Relaxed structures: InGa3P2As2

Biaxial strain was applied to InGa3P2As2 in the (001) plane. Positive strain is tensile. Indices refer to the conventional cell of the ordered crystal (Pmm2). On the tetragonal axes of the simpler crystal in which P and As aren't told apart, (001) is of the type {001}. The atoms and the rest of the lattice relaxed, so that the only stress is the imposed one.

InGa3P2As2 (Pmm2), relaxed in PBEsol (VASP):
{"group": "Pmm2", "cell": {"a": 3.986, "b": 3.998, "c": 11.354}, "sites": [["As", "1b", 0, 0.5, 0.1155], ["As", "1c", 0.5, 0, 0.3639], ["Ga", "1a", 0, 0, 0.9909], ["Ga", "1d", 0.5, 0.5, 0.2406], ["Ga", "1d", 0.5, 0.5, 0.7596], ["In", "1a", 0, 0, 0.5093], ["P", "1b", 0, 0.5, 0.6449], ["P", "1c", 0.5, 0, 0.8752]]}

InGa3P2As2 (Pmm2), -0.5% biaxial strain in the (001) plane, relaxed in PBEsol (VASP):
{"group": "Pmm2", "cell": {"a": 3.966, "b": 3.978, "c": 11.408}, "sites": [["As", "1b", 0, 0.5, 0.1156], ["As", "1c", 0.5, 0, 0.3639], ["Ga", "1a", 0, 0, 0.991], ["Ga", "1d", 0.5, 0.5, 0.2406], ["Ga", "1d", 0.5, 0.5, 0.7596], ["In", "1a", 0, 0, 0.5093], ["P", "1b", 0, 0.5, 0.6449], ["P", "1c", 0.5, 0, 0.8752]]}

InGa3P2As2 (Pmm2), +0.5% biaxial strain in the (001) plane, relaxed in PBEsol (VASP):
{"group": "Pmm2", "cell": {"a": 4.006, "b": 4.018, "c": 11.3}, "sites": [["As", "1b", 0, 0.5, 0.1155], ["As", "1c", 0.5, 0, 0.3639], ["Ga", "1a", 0, 0, 0.9909], ["Ga", "1d", 0.5, 0.5, 0.2406], ["Ga", "1d", 0.5, 0.5, 0.7596], ["In", "1a", 0, 0, 0.5094], ["P", "1b", 0, 0.5, 0.645], ["P", "1c", 0.5, 0, 0.8751]]}

InGa3P2As2 (Pmm2), +1% biaxial strain in the (001) plane, relaxed in PBEsol (VASP):
{"group": "Pmm2", "cell": {"a": 4.026, "b": 4.038, "c": 11.245}, "sites": [["As", "1b", 0, 0.5, 0.1155], ["As", "1c", 0.5, 0, 0.364], ["Ga", "1a", 0, 0, 0.9908], ["Ga", "1d", 0.5, 0.5, 0.2406], ["Ga", "1d", 0.5, 0.5, 0.7596], ["In", "1a", 0, 0, 0.5095], ["P", "1b", 0, 0.5, 0.645], ["P", "1c", 0.5, 0, 0.8751]]}

InGa3P2As2 (Pmm2), +1% biaxial strain in the (001) plane, other dimensions held, relaxed in PBEsol (VASP):
{"group": "Pmm2", "cell": {"a": 4.026, "b": 4.038, "c": 11.354}, "sites": [["As", "1b", 0, 0.5, 0.1156], ["As", "1c", 0.5, 0, 0.3641], ["Ga", "1a", 0, 0, 0.9909], ["Ga", "1d", 0.5, 0.5, 0.2406], ["Ga", "1d", 0.5, 0.5, 0.7596], ["In", "1a", 0, 0, 0.5094], ["P", "1b", 0, 0.5, 0.6448], ["P", "1c", 0.5, 0, 0.8751]]}
